Relaxed structures: Ge2N2O

Biaxial strain was applied to Ge2N2O in the (001) plane. Positive strain is tensile. Indices refer to the conventional cell of the ordered crystal (Imm2). The atoms and the rest of the lattice relaxed, so that the only stress is the imposed one.

Ge2N2O (Imm2), relaxed in r2SCAN (VASP):
{"group": "Imm2", "cell": {"a": 3.07, "b": 9.231, "c": 4.876}, "sites": [["Ge", "4d", 0, 0.1757, 0.0003], ["N", "4d", 0, 0.2951, 0.3039], ["O", "2a", 0, 0, 0.1418]]}

Ge2N2O (Imm2), relaxed in LDA (GPAW):
{"group": "Imm2", "cell": {"a": 3.061, "b": 9.182, "c": 4.849}, "sites": [["Ge", "4d", 0, 0.175, 0.9994], ["N", "4d", 0, 0.298, 0.2999], ["O", "2a", 0, 0, 0.1517]]}

Ge2N2O (Imm2), -0.8% biaxial strain in the (001) plane, relaxed in r2SCAN (VASP):
{"group": "Imm2", "cell": {"a": 3.046, "b": 9.157, "c": 4.905}, "sites": [["Ge", "4d", 0, 0.1761, 0.0004], ["N", "4d", 0, 0.296, 0.3025], ["O", "2a", 0, 0, 0.1445]]}

Ge2N2O (Imm2), -0.8% biaxial strain in the (001) plane, relaxed in PBEsol (Quantum ESPRESSO):
{"group": "Imm2", "cell": {"a": 3.048, "b": 9.159, "c": 4.911}, "sites": [["Ge", "4d", 0, 0.1758, 0.9998], ["N", "4d", 0, 0.2968, 0.3011], ["O", "2a", 0, 0, 0.1483]]}

Ge2N2O (Imm2), -0.8% biaxial strain in the (001) plane, relaxed in LDA (GPAW):
{"group": "Imm2", "cell": {"a": 3.036, "b": 9.109, "c": 4.88}, "sites": [["Ge", "4d", 0, 0.1754, 0.9995], ["N", "4d", 0, 0.2989, 0.2985], ["O", "2a", 0, 0, 0.1542]]}

Ge2N2O (Imm2), +0.8% biaxial strain in the (001) plane, relaxed in r2SCAN (VASP):
{"group": "Imm2", "cell": {"a": 3.095, "b": 9.305, "c": 4.844}, "sites": [["Ge", "4d", 0, 0.1752, 0.9998], ["N", "4d", 0, 0.2944, 0.6948], ["O", "2a", 0, 0, 0.8607]]}

Ge2N2O (Imm2), +0.8% biaxial strain in the (001) plane, relaxed in PBEsol (Quantum ESPRESSO):
{"group": "Imm2", "cell": {"a": 3.097, "b": 9.307, "c": 4.848}, "sites": [["Ge", "4d", 0, 0.1749, 0.9997], ["N", "4d", 0, 0.2951, 0.3038], ["O", "2a", 0, 0, 0.1432]]}

Ge2N2O (Imm2), +0.8% biaxial strain in the (001) plane, relaxed in LDA (GPAW):
{"group": "Imm2", "cell": {"a": 3.085, "b": 9.256, "c": 4.816}, "sites": [["Ge", "4d", 0, 0.1745, 0.0007], ["N", "4d", 0, 0.2972, 0.6988], ["O", "2a", 0, 0, 0.8507]]}

Ge2N2O (Imm2), +1.6% biaxial strain in the (001) plane, relaxed in r2SCAN (VASP):
{"group": "Imm2", "cell": {"a": 3.119, "b": 9.378, "c": 4.809}, "sites": [["Ge", "4d", 0, 0.1747, 0.0002], ["N", "4d", 0, 0.2939, 0.3064], ["O", "2a", 0, 0, 0.137]]}

Ge2N2O (Imm2), +1.6% biaxial strain in the (001) plane, relaxed in PBEsol (Quantum ESPRESSO):
{"group": "Imm2", "cell": {"a": 3.122, "b": 9.38, "c": 4.814}, "sites": [["Ge", "4d", 0, 0.1744, 0.0004], ["N", "4d", 0, 0.2945, 0.6949], ["O", "2a", 0, 0, 0.8592]]}

Ge2N2O (Imm2), +1.6% biaxial strain in the (001) plane, relaxed in LDA (GPAW):
{"group": "Imm2", "cell": {"a": 3.11, "b": 9.329, "c": 4.78}, "sites": [["Ge", "4d", 0, 0.174, 0.9992], ["N", "4d", 0, 0.2965, 0.3024], ["O", "2a", 0, 0, 0.147]]}

Ge2N2O (Imm2), +1.6% biaxial strain in the (001) plane, other dimensions held, relaxed in r2SCAN (VASP):
{"group": "Imm2", "cell": {"a": 3.119, "b": 9.378, "c": 4.875}, "sites": [["Ge", "4d", 0, 0.176, 0.9993], ["N", "4d", 0, 0.2908, 0.6902], ["O", "2a", 0, 0, 0.8706]]}

Ge2N2O (Imm2), +1.6% biaxial strain in the (001) plane, other dimensions held, relaxed in PBEsol (Quantum ESPRESSO):
{"group": "Imm2", "cell": {"a": 3.122, "b": 9.38, "c": 4.88}, "sites": [["Ge", "4d", 0, 0.1757, 0], ["N", "4d", 0, 0.2915, 0.3083], ["O", "2a", 0, 0, 0.1336]]}

Ge2N2O (Imm2), +1.6% biaxial strain in the (001) plane, other dimensions held, relaxed in LDA (GPAW):
{"group": "Imm2", "cell": {"a": 3.11, "b": 9.329, "c": 4.849}, "sites": [["Ge", "4d", 0, 0.1754, 0.0005], ["N", "4d", 0, 0.2933, 0.6941], ["O", "2a", 0, 0, 0.8606]]}
